Computed properties of ZrNiSi2 (Pmm2)

This crystal was modelled from HfTiSi2 (Pmm2; itself made from TiSi by substitution) by replacing Ti by Ni, then replacing Hf by Zr.

VASP relaxed the cell in PBEsol, with PBE PAW potentials (Si, Ni, Zr_sv), a 450 eV cutoff, Gaussian smearing of 0.1 eV. A copy was also relaxed with the machine-learned potential PET-OMat-S.

Computing times, on virtual CPUs of a shared server
Method | k-points | One run
PBEsol (VASP) | 9×3×7 | 2.4 min on 6 CPUs
SCAN (VASP) | 9×3×7 | 6.1 min on 12 CPUs
PET-OMat-S | n/a | under 1 s on 1 CPU
One run is the wall time to compute the 16-atom cell from scratch, at fixed geometry with those k-points, plus any analysis of its bands, orbitals and charges, which differs between methods.

A machine-learned potential finds that this structure, once disturbed, distorts and gains at least 48 meV per atom. The density of states is a broadened average over interpolated bands, and can be 20% or more from the value at the Fermi level itself. The properties listed below are for a state with no moment on Ni.

The crystal is orthorhombic (Pmm2). Its primitive cell in extended XYZ format, in Å:
16
Lattice="3.7372 0 0 0 12.7732 0 0 0 4.9486" pbc="T T T"
Si 0 4.943 3.074
Si 0 2.046 2.704
Si 1.869 1.829 4.381
Si 1.869 5.221 1.11
Si 0 10.727 2.704
Si 0 7.83 3.074
Si 1.869 7.553 1.11
Si 1.869 10.944 4.381
Ni 1.869 3.54 2.809
Ni 1.869 9.234 2.809
Ni 1.869 6.387 3.181
Ni 0 6.387 0.01
Zr 0 3.441 0.445
Zr 1.869 0 1.954
Zr 0 0 4.469
Zr 0 9.333 0.445

At 0 K, PET-OMat-S finds it unstable, with imaginary vibration at the zone centre (down to 50i cm⁻¹).

Formation energy (eV/atom): PBEsol gives −0.573, PET-OMat-S gives −0.489
Volume per atom (Å³): PBEsol gives 14.76, PET-OMat-S gives 15.24
Density of states within 0.4 eV of E_F (states/eV per atom): PBEsol gives 0.41

It has no band gap in PBEsol, and the states at the Fermi level are mainly Ni d and Zr d.